Computed properties of TaV3O8 (R-3)

TaV3O8 was built from TaRu3O8 (R-3; itself made from RuO2 by substitution) by replacing Ru by Ir, then replacing Ir by V.

How was it computed?
Our DFT code relaxed the cell in r2SCAN, with our DFT code's soft PAW datasets, plane waves to 500 eV, Gaussian smearing of 0.1 eV. A copy was also relaxed with the hybrid HSE06 (our DFT code) and PBEsol (our DFT code).

Computing times, on virtual CPUs of a shared AMD EPYC server
Method | k-points | One run
r2SCAN (our DFT code) | 7×7×7 | 2.2 min on 1 CPU
PBEsol (our DFT code) | 7×7×7 | 65 s on 1 CPU
r2SCAN+SOC (VASP) | 7×7×7 | not given
TM (VASP) | 7×7×7 | not given
r2SCAN (our DFT code, second run) | 7×7×7 | 1.8 min on 1 CPU
HSE06 (our DFT code) | 7×7×7 | 1.7 min on 8 CPUs
One run is the wall time to compute the 12-atom cell from scratch, at fixed geometry with those k-points, plus any analysis of its bands, orbitals and charges, which differs between methods.

A machine-learned potential finds that this structure, once disturbed, distorts and gains at least 67 meV per atom. HSE06 tends to make a metal's bands too wide and its moments too large, so a GGA is often nearer to measurement. Bulk TaV3O8 was computed with parallel spins. At its relaxed geometry under PBEsol, the lower of two antiparallel starts ends about 70 meV per magnetic atom higher, and no other order was tried.

What does the calculation predict?
Formation energy (eV/atom): r2SCAN gives −2.589, HSE06 gives −2.505, PBEsol gives −2.361
Spin moment per atom (μB): r2SCAN gives 0.33, HSE06 gives 0.33, PBEsol gives 0.33
Volume per atom (Å³): r2SCAN gives 9.52, HSE06 gives 9.45, PBEsol gives 9.36
Bulk modulus (GPa): r2SCAN gives 268, PBEsol gives 271

It has no band gap in r2SCAN, and the states at the Fermi level are mainly V d. It has none in HSE06 either. PBEsol+DMFT in the program w2dynamics has no result, as its self-consistent loop didn't settle.

What is known of its stability?
At 0 K, PBEsol finds it unstable, with imaginary vibration at the zone centre (down to 207i cm⁻¹).

Where are the atoms?
data_TaV3O8
_symmetry_space_group_name_H-M 'R-3'
_symmetry_Int_Tables_number 148
_cell_length_a 6.869
_cell_length_b 6.869
_cell_length_c 8.386
_cell_angle_alpha 90
_cell_angle_beta 90
_cell_angle_gamma 120
loop_
_atom_site_label
_atom_site_fract_x
_atom_site_fract_y
_atom_site_fract_z
O1 0 0 0.1616
O2 0.2928 0.3925 0.0519
V1 0 0.5 0.5
Ta1 0 0 0.5